Tetragonal LaEuMn2O6 from first principles

LaEuMn2O6 was modelled from LaEuTi2O6 (P4/mmm; itself made from LaTiO3 by substitution) by replacing Ti by Mn.

How was it computed?
VASP relaxed the cell in PBEsol, with PBE PAW potentials (O, Mn_pv, La, Eu), a 520 eV cutoff, Gaussian smearing of 0.1 eV. A copy was also relaxed with the machine-learned potential PET-OMat-S.

Computing times, on virtual CPUs of a shared Intel Xeon server
Method | k-points | One run
PBEsol (VASP) | 8×8×4 | 2.6 min on 16 CPUs
HSE06 (VASP) | 4×4×2 | 14 min on 16 CPUs
PET-OMat-S | n/a | under 1 s on 1 CPU
One run is the wall time to compute the 10-atom cell from scratch, at fixed geometry with those k-points, plus any analysis of its bands, orbitals and charges, which differs between methods.

A machine-learned potential finds that this structure, once disturbed, distorts and gains at least 45 meV per atom. The formation energy's elemental references include antiferromagnetic fcc Mn. PBEsol: Without U the 4f levels lie too near the Fermi level. The density of states is a broadened average over interpolated bands, and can be 20% or more from the value at the Fermi level itself. The spins were started parallel, and another order may lie lower.

Where are the atoms?
The crystal is tetragonal (P4/mmm). Its primitive cell in POSCAR format:
LaEuMn2O6
1.0
3.8157 0 0
0 3.8157 0
0 0 7.6355
O Mn La Eu
6 2 1 1
Direct
0 0.5 0.2549
0.5 0 0.2549
0.5 0.5 0
0 0.5 0.7451
0.5 0 0.7451
0.5 0.5 0.5
0.5 0.5 0.2483
0.5 0.5 0.7517
0 0 0.5
0 0 0

What does the calculation predict?
Property | Method and value
Formation energy (eV/atom) | PBEsol gives −2.622
Spin moment per atom (μB) | PBEsol gives 1.34
Volume per atom (Å³) | PBEsol gives 11.12, PET-OMat-S gives 11.95
Bulk modulus (GPa) | PET-OMat-S gives 159
Density of states at E_F (states/eV per atom) | PBEsol gives 1.25

It has no band gap in PBEsol, and the states at the Fermi level are mainly Eu f.

What is known of its stability?
At 0 K, PET-OMat-S finds it unstable, with imaginary vibration in a supercell of 40 atoms (down to 181i cm⁻¹).